Relaxed structures: TiMoS2Se2

One point defect at a time was put into TiMoS2Se2: S vacancy (next to 3 Ti); Ti-on-Mo antisite. The perfect cell has 24 atoms. Its lattice was held, and the atoms relaxed.

A neutral S vacancy (next to 3 Ti) in TiMoS2Se2 (P3m1), 24-atom cell, relaxed in PBE+D3(BJ) (VASP):
{"group": "P3m1", "cell": {"a": 6.571, "c": 12.181}, "sites": [["Mo", "1a", 0, 0, 0.7532], ["Mo", "3d", 0.0002, 0.5001, 0.7528], ["S", "1c", "2/3", "1/3", 0.8758], ["S", "3d", 0.1664, 0.3329, 0.8764], ["S", "3d", 0.5028, 0.0056, 0.3795], ["Se", "1a", 0, 0, 0.1656], ["Se", "1c", "2/3", "1/3", 0.6147], ["Se", "3d", 0.1663, 0.3326, 0.6145], ["Se", "3d", 0.5014, 0.0027, 0.1101], ["Ti", "1c", "2/3", "1/3", 0.2551], ["Ti", "3d", 0.1901, 0.3801, 0.2528]]}

A neutral Ti-on-Mo antisite in TiMoS2Se2 (P3m1), 24-atom cell, relaxed in PBE+D3(BJ) (VASP):
{"group": "P3m1", "cell": {"a": 6.571, "c": 12.181}, "sites": [["Mo", "3d", 0.0012, 0.5006, 0.7559], ["S", "1a", 0, 0, 0.3763], ["S", "1c", "2/3", "1/3", 0.8778], ["S", "3d", 0.1672, 0.3345, 0.877], ["S", "3d", 0.5002, 0.0004, 0.376], ["Se", "1a", 0, 0, 0.1168], ["Se", "1c", "2/3", "1/3", 0.6174], ["Se", "3d", 0.0005, 0.5003, 0.1163], ["Se", "3d", 0.1666, 0.3332, 0.617], ["Ti", "1a", 0, 0, 0.7568], ["Ti", "1c", "2/3", "1/3", 0.257], ["Ti", "3d", 0.1666, 0.3333, 0.2569]]}
